Relaxed structures: Na3ScCl6

In Na3ScCl6, a fraction x of the Na atoms was replaced by Ag. Every composition used one cell of 10 atoms with 3 of these sites, and the atoms and the lattice relaxed.

Na3ScCl6 (R-3), relaxed in r2SCAN (our DFT code):
{"group": "R-3", "cell": {"a": 6.958, "c": 17.774}, "sites": [["Cl", "18f", 0.0261, 0.7242, 0.5829], ["Na", "3a", 0, 0, 0], ["Na", "6c", 0, 0, 0.2972], ["Sc", "3b", 0, 0, 0.5]]}

Na3ScCl6 (R-3), relaxed in BEEF-vdW (VASP):
{"group": "R-3", "cell": {"a": 6.996, "c": 18.172}, "sites": [["Cl", "18f", 0.0227, 0.7207, 0.5818], ["Na", "3a", 0, 0, 0], ["Na", "6c", 0, 0, 0.2998], ["Sc", "3b", 0, 0, 0.5]]}

Na3ScCl6 (R-3), relaxed in r2SCAN+D3(BJ)-ATM (our DFT code):
{"group": "R-3", "cell": {"a": 6.902, "c": 17.694}, "sites": [["Cl", "18f", 0.0267, 0.7223, 0.5827], ["Na", "3a", 0, 0, 0], ["Na", "6c", 0, 0, 0.2975], ["Sc", "3b", 0, 0, 0.5]]}

Na3ScCl6 (R-3), relaxed in LDA (CP2K):
{"group": "R-3", "cell": {"a": 6.878, "c": 16.976}, "sites": [["Cl", "18f", 0.0302, 0.7274, 0.5841], ["Na", "3a", 0, 0, 0], ["Na", "6c", 0, 0, 0.2897], ["Sc", "3b", 0, 0, 0.5]]}

Na2AgScCl6 (R-3), relaxed in PBEsol (our DFT code):
{"group": "R-3", "cell": {"a": 6.851, "c": 17.577}, "sites": [["Ag", "3a", 0, 0, 0], ["Cl", "18f", 0.0239, 0.6296, 0.2497], ["Na", "6c", 0, 0, 0.2951], ["Sc", "3b", 0, 0, 0.5]]}

Na2AgScCl6 (R-3), relaxed in BEEF-vdW (VASP):
{"group": "R-3", "cell": {"a": 6.981, "c": 18.218}, "sites": [["Ag", "3a", 0, 0, 0], ["Cl", "18f", 0.0206, 0.3017, 0.5815], ["Na", "6c", 0, 0, 0.3002], ["Sc", "3b", 0, 0, 0.5]]}

Na2AgScCl6 (R-3), relaxed in r2SCAN+D3(BJ)-ATM (our DFT code):
{"group": "R-3", "cell": {"a": 6.836, "c": 17.787}, "sites": [["Ag", "3a", 0, 0, 0], ["Cl", "18f", 0.025, 0.6378, 0.2489], ["Na", "6c", 0, 0, 0.2991], ["Sc", "3b", 0, 0, 0.5]]}

Na2AgScCl6 (R-3), relaxed in LDA (CP2K):
{"group": "R-3", "cell": {"a": 6.771, "c": 17.159}, "sites": [["Ag", "3a", 0, 0, 0], ["Cl", "18f", 0.0229, 0.3924, 0.2499], ["Na", "6c", 0, 0, 0.2931], ["Sc", "3b", 0, 0, 0.5]]}

NaAg2ScCl6 (R-3), relaxed in PBEsol (our DFT code):
{"group": "R-3", "cell": {"a": 6.775, "c": 17.562}, "sites": [["Ag", "6c", 0, 0, 0.3002], ["Cl", "18f", 0.0079, 0.7052, 0.5817], ["Na", "3a", 0, 0, 0], ["Sc", "3b", 0, 0, 0.5]]}

NaAg2ScCl6 (R-3), relaxed in r2SCAN+D3(BJ)-ATM (our DFT code):
{"group": "R-3", "cell": {"a": 6.802, "c": 17.588}, "sites": [["Ag", "6c", 0, 0, 0.2922], ["Cl", "18f", 0.0195, 0.3083, 0.5817], ["Na", "3a", 0, 0, 0], ["Sc", "3b", 0, 0, 0.5]]}

NaAg2ScCl6 (R-3), relaxed in LDA (CP2K):
{"group": "R-3", "cell": {"a": 6.689, "c": 17.127}, "sites": [["Ag", "6c", 0, 0, 0.2973], ["Cl", "18f", 0.0126, 0.3078, 0.5814], ["Na", "3a", 0, 0, 0], ["Sc", "3b", 0, 0, 0.5]]}

Ag3ScCl6 (R-3), relaxed in PBEsol (our DFT code):
{"group": "R-3", "cell": {"a": 6.703, "c": 17.387}, "sites": [["Ag", "3a", 0, 0, 0], ["Ag", "6c", 0, 0, 0.2979], ["Cl", "18f", 0.0185, 0.7066, 0.5823], ["Sc", "3b", 0, 0, 0.5]]}

Ag3ScCl6 (R-3), relaxed in r2SCAN+D3(BJ)-ATM (our DFT code):
{"group": "R-3", "cell": {"a": 6.774, "c": 17.551}, "sites": [["Ag", "3a", 0, 0, 0], ["Ag", "6c", 0, 0, 0.2927], ["Cl", "18f", 0.0219, 0.3112, 0.5817], ["Sc", "3b", 0, 0, 0.5]]}

Ag3ScCl6 (R-3), relaxed in LDA (CP2K):
{"group": "R-3", "cell": {"a": 6.649, "c": 16.946}, "sites": [["Ag", "3a", 0, 0, 0], ["Ag", "6c", 0, 0, 0.2953], ["Cl", "18f", 0.0189, 0.6468, 0.2485], ["Sc", "3b", 0, 0, 0.5]]}
